Computed properties of Co3CuIn4 (P3m1)

The starting structure is that of In (P6_3/mmc), with 1/8 of the In replaced by Cu and 3/8 of the In replaced by Co in one ordered arrangement.

The geometry is from r2SCAN+rVV10 (our DFT code, 500 eV cutoff) under symmetry constraints. Single-point runs followed with the hybrid HSE06 (our DFT code). Values from rVV10 (our DFT code) follow a separate relaxation.

Computing times, on virtual CPUs of a shared AMD EPYC server
Method | k-points | One run
r2SCAN+rVV10 (our DFT code) | 15×15×2 | 2.5 min on 2 CPUs
r2SCAN+rVV10 (VASP) | 15×15×2 | not given
rVV10 (our DFT code) | 15×15×2 | 2.6 min on 1 CPU
r2SCAN+rVV10 (our DFT code, second run) | 15×15×2 | 2.6 min on 1 CPU
MS-B86bl (VASP) | 15×15×2 | not given
HSE06 (our DFT code) | 12×12×2 | 2.3 min on 12 CPUs
HISS (our DFT code) | 12×12×2 | 2.9 min on 12 CPUs
PBEsol+DMFT (w2dynamics) | 12×12×2 | not given
One run is the wall time to compute the 8-atom cell from scratch, at fixed geometry with those k-points, plus any analysis of its bands, orbitals and charges, which differs between methods. DMFT's k-points and times are for primitive cells, which can have fewer atoms, and one run covers its bands and all the iterations of its loop.

A machine-learned potential finds that this structure, once disturbed, distorts and gains at least 220 meV per atom. r2SCAN+rVV10 tends to overstate a metal's moments. HSE06 tends to make a metal's bands too wide and its moments too large, so a GGA is often nearer to measurement. The density of states is a broadened average over interpolated bands, and can be 20% or more from the value at the Fermi level itself. Bulk Co3CuIn4 was computed with parallel spins. At its relaxed geometry under PBEsol, one antiparallel start ends within 15 meV per magnetic atom, so the true order is left open.

Property | r2SCAN+rVV10 | HSE06 | rVV10
Formation energy (eV/atom) | 0.364 | n/a | 0.384
Spin moment per atom (μB) | 0.68 | 0.76 | 0.60
Volume per atom (Å³) | 17.55 | n/a | 18.91
Density of states at E_F (states/eV per atom) | 0.71 | 0.41 | 1.00

It has no band gap in r2SCAN+rVV10. It has none in HSE06 or HISS either. In VASP, r2SCAN+rVV10 gives a density of states at E_F of 0.51 states/eV per atom. Dynamical mean-field theory (PBEsol+DMFT in w2dynamics; U = 7.3 eV and J = 0.88 eV on Co d) describes the paramagnet at 600 K. Such results depend on U and J. The paramagnet is a metal whose quasiparticles are damped, so its mass enhancement is rough. It has a mass enhancement of 4.1 and unscreened d moments of up to 1.4 μB.

In r2SCAN+rVV10 it is unstable against its elements.

data_Co3CuIn4
_symmetry_space_group_name_H-M 'P3m1'
_symmetry_Int_Tables_number 156
_cell_length_a 3.049
_cell_length_b 3.049
_cell_length_c 17.434
_cell_angle_alpha 90
_cell_angle_beta 90
_cell_angle_gamma 120
loop_
_atom_site_label
_atom_site_fract_x
_atom_site_fract_y
_atom_site_fract_z
Co1 0.6667 0.3333 0.409
Co2 0 0 0.7463
Co3 0.6667 0.3333 0.8356
Cu1 0 0 0.5075
In1 0 0 0.9603
In2 0.3333 0.6667 0.1247
In3 0 0 0.2904
In4 0.3333 0.6667 0.6262